TiVAs4 (Pnnm)

The starting structure is that of TiAs2 (Pnnm), with the Ti on one of its sites replaced by V.

VASP relaxed the atoms and the lattice in PBE, with PBE PAW potentials (Ti_pv, V_pv, As), a 520 eV cutoff, Gaussian smearing of 0.1 eV and 3×2×8 k-points along the computed cell's own vectors. The spins are collinear and spin–orbit coupling is left out, so no moment has an orbital part. An atom's moment is the part within a sphere round it, so the atoms' moments needn't add up to the cell's. In a test, a search of spin orders like the one below ended with antiparallel spins for three in four known antiferromagnets, and with parallel ones for seven in eight ferromagnets.

Computing times, on virtual CPUs of a shared Intel Xeon server
Method | k-points | Work | Runs | Total CPU time
PBE (VASP) | 3×2×8 | 1 cell of 24 atoms, relaxed | 4 | 4.1 h
A total includes any relaxation, mostly from another method's geometry, and further runs for band edges, spin states, other properties or references, whose cells and meshes can differ.

The PBE formation energy is against the pure elements, each relaxed by the same method, and has no fitted corrections. In a test on known compounds, such values lay typically 0.05 eV per atom from measured enthalpies, and over 0.18 in one case of ten. It doesn't show whether the crystal is stable against other compounds.

The crystal is orthorhombic, Pnnm (No. 58), with a = 8.801 Å, b = 13.393 Å, c = 3.419 Å. These and the sites are of the conventional cell, and the computed one has 24 atoms.

Element | Site | Position | Spin moment in PBE (μB)
Ti | 4g | 0.3253, 0.0103, 0 | 0.00
V | 4g | 0.5259, 0.2535, 0 | 0.09
As | 4g | 0.0162, 0.3966, 0 | 0.00
As | 4g | 0.2349, 0.1991, 0 | 0.00
As | 4g | 0.3907, 0.5596, 0 | 0.00
As | 4g | 0.1558, 0.8405, 0 | 0.00

Property | Method and value
Net spin moment of the 24-atom cell | PBE gives 0.34 μB
Formation energy | PBE gives −0.437 eV/atom
Volume | PBE gives 16.79 Å³ per atom

In PBE the state given has no atom with a moment of 0.1 μB or more, and no gap or one of under 0.1 eV. Its spins started with sizes of 2.5 μB on V. The crystal was first relaxed from a start with parallel spins, and two other patterns of signs were then tried at that geometry. The first state is the one given. The nearest other had no atom with a moment of 0.1 μB or more, with a net moment of 0.00 μB for this cell, and lay within 1 meV per atom of V of it, above or below. So small a difference leaves the true order open. The relaxation kept the symmetry of the atoms and their starting spins. Any distortions of under 0.02 Å were then averaged out.